Relaxed structures: PtFe

Films of PtFe with (110) faces were cut to different thicknesses. Each has the bulk's composition, and bare surfaces. The in-plane lattice was held at the bulk's, and all atoms relaxed.

The (110) surface of PtFe (P4/mmm), 3.8 Å film, spin-polarized, relaxed in PBEsol (GPAW):
4
Lattice="3.7316 0 0 0 3.8039 0 0 0 14.9004" pbc="T T F"
Pt 1.866 0 6.515
Fe 0 1.902 6.602
Fe 0 0 8.298
Pt 1.866 1.902 8.386

The (110) surface of PtFe (P4/mmm), 5.7 Å film, spin-polarized, relaxed in PBEsol (GPAW):
6
Lattice="3.7316 0 0 0 3.8039 0 0 0 16.8007" pbc="T T F"
Pt 1.866 0 6.523
Fe 0 1.902 6.559
Fe 0 0 8.4
Pt 1.866 1.902 8.4
Fe 0 1.902 10.242
Pt 1.866 0 10.278

The (110) surface of PtFe (P4/mmm), 7.6 Å film, spin-polarized, relaxed in PBEsol (GPAW):
8
Lattice="3.7316 0 0 0 3.8039 0 0 0 18.7011" pbc="T T F"
Pt 1.866 0 6.525
Fe 0 1.902 6.569
Fe 0 0 8.368
Pt 1.866 1.902 8.404
Pt 1.866 0 10.297
Fe 0 1.902 10.333
Fe 0 0 12.133
Pt 1.866 1.902 12.176

The (110) surface of PtFe (P4/mmm), 9.5 Å film, spin-polarized, relaxed in PBEsol (GPAW):
10
Lattice="3.7316 0 0 0 3.8039 0 0 0 20.6015" pbc="T T F"
Pt 1.866 0 6.531
Fe 0 1.902 6.578
Fe 0 0 8.366
Pt 1.866 1.902 8.409
Pt 1.866 0 10.301
Fe 0 1.902 10.301
Fe 0 0 12.236
Pt 1.866 1.902 12.192
Fe 0 1.902 14.024
Pt 1.866 0 14.07
